Relaxed structures: HfVS4

Sheets with different numbers of (100) layers were taken from layered HfVS4, stacked as in the bulk. Indices refer to the conventional cell of the ordered crystal (P2/m). On the hexagonal axes of the simpler crystal in which V and Hf aren't told apart, (100) is of the type {0001}. Each sheet stands free in vacuum, and its atoms and in-plane lattice relaxed.

A sheet of HfVS4 (P2/m), 1 layer, spin-polarized, relaxed in PBE+D3(BJ) (VASP):
6
Lattice="5.9292 0 0 0 3.4151 0 0 0 15.9675" pbc="T T F"
S 4.857 1.708 6.495
S 2.073 0 6.56
Hf 0 0 7.984
V 2.965 1.708 7.984
S 3.856 0 9.408
S 1.072 1.708 9.473

A sheet of HfVS4 (P2/m), 2 layers, spin-polarized, relaxed in PBE+D3(BJ) (VASP):
12
Lattice="5.9242 0 0 0 3.4117 0 0 0 21.5541" pbc="T T F"
S 2.079 0 6.547
S 4.843 1.706 6.476
Hf 5.915 0 7.94
V 2.935 1.706 8.003
S 3.858 0 9.391
S 1.064 1.706 9.45
S 4.872 1.706 12.104
S 2.078 0 12.164
Hf 0.021 0 13.614
V 3.001 1.706 13.551
S 3.857 0 15.007
S 1.093 1.706 15.078
